Relaxed structures: SnSe2

Hydrostatic pressure was applied to SnSe2. The atoms and the lattice relaxed at each pressure.

SnSe2 (R-3m), relaxed in vdW-DF3-opt1 (Quantum ESPRESSO):
{"group": "R-3m", "cell": {"a": 3.837, "c": 18.667}, "sites": [["Se", "6c", 0, 0, 0.2481], ["Sn", "3a", 0, 0, 0]]}

SnSe2 (R-3m), relaxed in vdW-DF-cx (SIESTA):
{"group": "R-3m", "cell": {"a": 3.869, "c": 18.862}, "sites": [["Se", "6c", 0, 0, 0.2482], ["Sn", "3a", 0, 0, 0]]}

SnSe2 (R-3m), at 1.5 GPa, relaxed in r2SCAN+rVV10 (our DFT code):
{"group": "R-3m", "cell": {"a": 3.8, "c": 18.336}, "sites": [["Se", "6c", 0, 0, 0.2476], ["Sn", "3a", 0, 0, 0]]}

SnSe2 (R-3m), at 1.5 GPa, relaxed in rVV10 (VASP):
{"group": "R-3m", "cell": {"a": 3.904, "c": 18.014}, "sites": [["Se", "6c", 0, 0, 0.2438], ["Sn", "3a", 0, 0, 0]]}

SnSe2 (R-3m), at 1.5 GPa, relaxed in vdW-DF3-opt1 (Quantum ESPRESSO):
{"group": "R-3m", "cell": {"a": 3.818, "c": 17.821}, "sites": [["Se", "6c", 0, 0, 0.244], ["Sn", "3a", 0, 0, 0]]}

SnSe2 (R-3m), at 1.5 GPa, relaxed in vdW-DF-cx (SIESTA):
{"group": "R-3m", "cell": {"a": 3.849, "c": 17.951}, "sites": [["Se", "6c", 0, 0, 0.2439], ["Sn", "3a", 0, 0, 0]]}

SnSe2 (R-3m), at 3 GPa, relaxed in r2SCAN+rVV10 (our DFT code):
{"group": "R-3m", "cell": {"a": 3.778, "c": 17.923}, "sites": [["Se", "6c", 0, 0, 0.2457], ["Sn", "3a", 0, 0, 0]]}

SnSe2 (R-3m), at 3 GPa, relaxed in rVV10 (VASP):
{"group": "R-3m", "cell": {"a": 3.878, "c": 17.664}, "sites": [["Se", "6c", 0, 0, 0.242], ["Sn", "3a", 0, 0, 0]]}

SnSe2 (R-3m), at 3 GPa, relaxed in vdW-DF3-opt1 (Quantum ESPRESSO):
{"group": "R-3m", "cell": {"a": 3.795, "c": 17.438}, "sites": [["Se", "6c", 0, 0, 0.2419], ["Sn", "3a", 0, 0, 0]]}

SnSe2 (R-3m), at 3 GPa, relaxed in vdW-DF-cx (SIESTA):
{"group": "R-3m", "cell": {"a": 3.825, "c": 17.597}, "sites": [["Se", "6c", 0, 0, 0.2421], ["Sn", "3a", 0, 0, 0]]}

SnSe2 (R-3m), at 4.5 GPa, relaxed in r2SCAN+rVV10 (our DFT code):
{"group": "R-3m", "cell": {"a": 3.758, "c": 17.626}, "sites": [["Se", "6c", 0, 0, 0.2443], ["Sn", "3a", 0, 0, 0]]}

SnSe2 (R-3m), at 4.5 GPa, relaxed in rVV10 (VASP):
{"group": "R-3m", "cell": {"a": 3.853, "c": 17.412}, "sites": [["Se", "6c", 0, 0, 0.2407], ["Sn", "3a", 0, 0, 0]]}

SnSe2 (R-3m), at 4.5 GPa, relaxed in vdW-DF3-opt1 (Quantum ESPRESSO):
{"group": "R-3m", "cell": {"a": 3.772, "c": 17.196}, "sites": [["Se", "6c", 0, 0, 0.2406], ["Sn", "3a", 0, 0, 0]]}

SnSe2 (R-3m), at 4.5 GPa, relaxed in vdW-DF-cx (SIESTA):
{"group": "R-3m", "cell": {"a": 3.801, "c": 17.321}, "sites": [["Se", "6c", 0, 0, 0.2405], ["Sn", "3a", 0, 0, 0]]}

SnSe2 (R-3m), at 6 GPa, relaxed in r2SCAN+rVV10 (our DFT code):
{"group": "R-3m", "cell": {"a": 3.739, "c": 17.379}, "sites": [["Se", "6c", 0, 0, 0.243], ["Sn", "3a", 0, 0, 0]]}

SnSe2 (R-3m), at 6 GPa, relaxed in rVV10 (VASP):
{"group": "R-3m", "cell": {"a": 3.829, "c": 17.216}, "sites": [["Se", "6c", 0, 0, 0.2396], ["Sn", "3a", 0, 0, 0]]}

SnSe2 (R-3m), at 6 GPa, relaxed in LDA (GPAW):
{"group": "R-3m", "cell": {"a": 3.711, "c": 16.665}, "sites": [["Se", "6c", 0, 0, 0.2385], ["Sn", "3a", 0, 0, 0]]}

SnSe2 (R-3m), at 6 GPa, relaxed in vdW-DF3-opt1 (Quantum ESPRESSO):
{"group": "R-3m", "cell": {"a": 3.752, "c": 16.976}, "sites": [["Se", "6c", 0, 0, 0.2393], ["Sn", "3a", 0, 0, 0]]}

SnSe2 (R-3m), at 6 GPa, relaxed in vdW-DF-cx (SIESTA):
{"group": "R-3m", "cell": {"a": 3.778, "c": 17.155}, "sites": [["Se", "6c", 0, 0, 0.2396], ["Sn", "3a", 0, 0, 0]]}
